Orthorhombic Zn6GaAl from first principles

This crystal was modelled from Zn6GaAl (P4/mmm) by rearranging the Al and Ga atoms into a pattern of space group Amm2.

The geometry is from PBEsol (VASP, 450 eV cutoff) under symmetry constraints.

Computing times, on virtual CPUs of a shared Intel Xeon server
Method | k-points | One run
PBEsol (VASP) | 9×6×9 | 5.8 min on 16 CPUs
r2SCAN (VASP) | 9×6×9 | 24 min on 16 CPUs
TASK (VASP) | 9×6×9 | 21 min on 16 CPUs
One run is the wall time to compute the 24-atom cell from scratch, at fixed geometry with those k-points, plus any analysis of its bands, orbitals and charges, which differs between methods.

The density of states is a broadened average over interpolated bands, and can be 20% or more from the value at the Fermi level itself. The k-mesh alone changes the proportions of a cell here by 1.0%, so axial ratios and single lattice constants are uncertain by about that much. The k-mesh alone can make changes of about 3% in the density of states, so its trend here is hardly resolved.

Orthorhombic, Amm2 (No. 38), with a = 7.799 Å, b = 5.470 Å, c = 16.706 Å
Al 2b (1/2, 0, 0.4990), 2b (1/2, 0, 0.1666), 2a (0, 0, 0.5010)
Ga 2b (1/2, 0, 0.8348), 2a (0, 0, 0.1671), 2a (0, 0, 0.8314)
Zn 2a (0, 0, 0.9998), 2a (0, 0, 0.6654), 2a (0, 0, 0.3346), 2b (1/2, 0, 0.0011), 2b (1/2, 0, 0.6657), 2b (1/2, 0, 0.3334), 8f (0.249, 0.249, 0.4173), 8f (0.251, 0.250, 0.0830), 8f (0.252, 0.249, 0.2497)

Property | PBEsol
Formation energy (eV/atom) | 0.031
Volume per atom (Å³) | 14.85
Density of states within 0.4 eV of E_F (states/eV per atom) | 0.29

It has no band gap in PBEsol, and the states at the Fermi level are mainly Zn p and Zn s. The machine-learned potential MACE-MPA-0 has no result, as it relaxes the crystal to another structure.

In PBEsol it is unstable against its elements.